Relaxed structures: HfSe2

In HfSe2, every Se atom was replaced by S or Te. Each began in the structure of HfSe2, and the atoms and the lattice relaxed within its symmetry.

HfTe2 (P-3m1), relaxed in PBE+D3(BJ) (our DFT code):
{"group": "P-3m1", "cell": {"a": 3.888, "c": 6.572}, "sites": [["Hf", "1a", 0, 0, 0], ["Te", "2d", "1/3", "2/3", 0.2727]]}

HfS2 (P-3m1), held on the lattice of HfSe2, relaxed in PBE+D3(BJ) (our DFT code):
{"group": "P-3m1", "cell": {"a": 3.718, "c": 6.087}, "sites": [["Hf", "1a", 0, 0, 0], ["S", "2d", "1/3", "2/3", 0.2322]]}

HfS2 (P-3m1), held on the lattice of HfSe2, relaxed in optB88-vdW (CP2K):
{"group": "P-3m1", "cell": {"a": 3.767, "c": 6.258}, "sites": [["Hf", "1a", 0, 0, 0], ["S", "2d", "1/3", "2/3", 0.2225]]}
